Relaxed structures: ErP

Biaxial strain was applied to ErP in the (110) plane. Positive strain is tensile. The atoms and the rest of the lattice relaxed, so that the only stress is the imposed one.

ErP (Fm-3m), +1.2% biaxial strain in the (110) plane, spin-polarized, not the ground state, relaxed in PBEsol (VASP):
{"group": "Immm", "cell": {"a": 3.881, "b": 3.975, "c": 5.622}, "sites": [["Er", "2c", 0, 0, 0.5], ["P", "2a", 0, 0, 0]]}

ErP (Fm-3m), +2.4% biaxial strain in the (110) plane, spin-polarized, not the ground state, relaxed in PBEsol (VASP):
{"group": "Immm", "cell": {"a": 3.861, "b": 4.022, "c": 5.689}, "sites": [["Er", "2c", 0, 0, 0.5], ["P", "2a", 0, 0, 0]]}

ErP (Fm-3m), +3.6% biaxial strain in the (110) plane, spin-polarized, not the ground state, relaxed in PBEsol (VASP):
{"group": "Immm", "cell": {"a": 3.833, "b": 4.07, "c": 5.755}, "sites": [["Er", "2c", 0, 0, 0.5], ["P", "2a", 0, 0, 0]]}

ErP (Fm-3m), +3.6% biaxial strain in the (110) plane, spin-polarized, not the ground state, relaxed in r2SCAN (VASP):
{"group": "Immm", "cell": {"a": 3.906, "b": 4.118, "c": 5.824}, "sites": [["Er", "2c", 0, 0, 0.5], ["P", "2a", 0, 0, 0]]}

ErP (Fm-3m), +3.6% biaxial strain in the (110) plane, other dimensions held, spin-polarized, not the ground state, relaxed in PBEsol (VASP):
{"group": "Immm", "cell": {"a": 3.928, "b": 4.07, "c": 5.755}, "sites": [["Er", "2c", 0, 0, 0.5], ["P", "2a", 0, 0, 0]]}
